Relaxed structures: SnGe2Si3N8

In SnGe2Si3N8, every Sn atom was replaced by Zr, Hf or Pb. Each began in the structure of SnGe2Si3N8, and the atoms and the lattice relaxed within its symmetry.

ZrGe2Si3N8 (Pm), relaxed in PBEsol:
{"group": "Pm", "cell": {"a": 7.823, "b": 3.046, "c": 7.867, "beta": 116.12}, "sites": [["Ge", "1a", 0.2437, 0, 0.4236], ["Ge", "1b", 0.8396, 0.5, 0.2287], ["N", "1a", 0.2862, 0, 0.9938], ["N", "1a", 0.3346, 0, 0.6825], ["N", "1a", 0.7038, 0, 0.6808], ["N", "1a", 0.9822, 0, 0.2754], ["N", "1b", 0.0221, 0.5, 0.6896], ["N", "1b", 0.3237, 0.5, 0.3589], ["N", "1b", 0.6418, 0.5, 0.9677], ["N", "1b", 0.6963, 0.5, 0.3589], ["Si", "1a", 0.1548, 0, 0.7558], ["Si", "1a", 0.5816, 0, 0.8257], ["Si", "1b", 0.7723, 0.5, 0.601], ["Zr", "1b", 0.4172, 0.5, 0.1575]]}

HfGe2Si3N8 (Pm), relaxed in PBEsol:
{"group": "Pm", "cell": {"a": 7.826, "b": 3.045, "c": 7.835, "beta": 116.17}, "sites": [["Ge", "1a", 0.2432, 0, 0.4216], ["Ge", "1b", 0.8394, 0.5, 0.2288], ["Hf", "1b", 0.4183, 0.5, 0.1578], ["N", "1a", 0.2887, 0, 0.9962], ["N", "1a", 0.3339, 0, 0.6815], ["N", "1a", 0.7041, 0, 0.6814], ["N", "1a", 0.9817, 0, 0.275], ["N", "1b", 0.0227, 0.5, 0.6911], ["N", "1b", 0.3226, 0.5, 0.3558], ["N", "1b", 0.6404, 0.5, 0.9678], ["N", "1b", 0.6955, 0.5, 0.3586], ["Si", "1a", 0.1557, 0, 0.7572], ["Si", "1a", 0.5808, 0, 0.8254], ["Si", "1b", 0.7729, 0.5, 0.6019]]}
